Relaxed structures: Hf2N2S

The crystal structure of Hf2N2S was changed from P63/mmc to Immm or P-3m1. The composition was held, and the atoms and the lattice relaxed within each structure's symmetry.

Hf2N2S (Immm), relaxed in PBEsol (VASP):
{"group": "Immm", "cell": {"a": 3.477, "b": 4.111, "c": 11.328}, "sites": [["Hf", "4j", 0, 0.5, 0.326], ["N", "4i", 0, 0, 0.2795], ["S", "2a", 0, 0, 0]]}
